Hexagonal UPdZn from first principles

UPdZn was modelled from UPdGa (P-62m) by replacing Ga by Zn.

Method
Structure relaxed by PBEsol in our DFT code. Also run on that structure: optB88-vdW+SOC (VASP).

Computing times, on virtual CPUs of a shared AMD EPYC server
Method | k-points | One run
PBEsol (our DFT code) | 6×6×8 | 3.1 min on 2 CPUs
optB88-vdW+SOC (VASP) | 6×6×8 | not given
r2SCAN (VASP) | 6×6×8 | not given
One run is the wall time to compute the 9-atom cell from scratch, at fixed geometry with those k-points, plus any analysis of its bands, orbitals and charges, which differs between methods.

In compounds of U, Np and Pu the orbital moment opposes the spin and is usually the larger, so a spin moment doesn't compare with a measured moment. Several 5f metals to which DFT gives moments, such as δ-Pu and UAl2, really have no magnetic order. Spin-orbit coupling is strong in a 5f shell, and a method leaves it out unless its name or settings say otherwise. Spin-orbit coupling splits 5f bands by about 1 eV, so the gaps, masses and densities of states of a method without it are rough. PBEsol: Without a Hubbard U, the 5f levels lie too near the Fermi level, and PBEsol's volumes for magnetic 5f compounds are typically 4 to 5% below the measured ones. optB88-vdW+SOC: Without a Hubbard U, the 5f levels lie too near the Fermi level. The density of states is a broadened average over interpolated bands, and can be 20% or more from the value at the Fermi level itself. Bulk UPdZn was computed with parallel spins. At its relaxed geometry under PBEsol, the lower of two antiparallel starts ends about 15 meV per magnetic atom lower, so the moment, gap and stability given are not the ground state's.

Properties
Formation energy (eV/atom): PBEsol gives −0.141
Spin moment per atom (μB): PBEsol gives 0.72, optB88-vdW+SOC gives 0.65
Volume per atom (Å³): PBEsol gives 17.92
Density of states at E_F (states/eV per atom): PBEsol gives 1.66, optB88-vdW+SOC gives 1.67

It has no band gap in PBEsol, and the states at the Fermi level are mainly U f. r2SCAN in the program VASP disagrees on the density of states at E_F, giving 1.06 states/eV per atom. r2SCAN in our DFT code has no result, as it didn't converge within the allowed steps.

Stability
At 0 K, the machine-learned potential SevenNet-0 finds a vibration that is very soft or unstable.

Structure
The crystal is hexagonal (P-62m). Its primitive cell in POSCAR format:
UPdZn
1.0
3.2616 5.6493 0
-6.5232 0 0
0 0 4.3764
Zn Pd U
3 3 3
Direct
0.7733 0.7733 0
0.2267 0 0
0 0.2267 0
0.6667 0.3333 0
0.3333 0.6667 0
0 0 0.5
0.437 0.437 0.5
0.563 0 0.5
0 0.563 0.5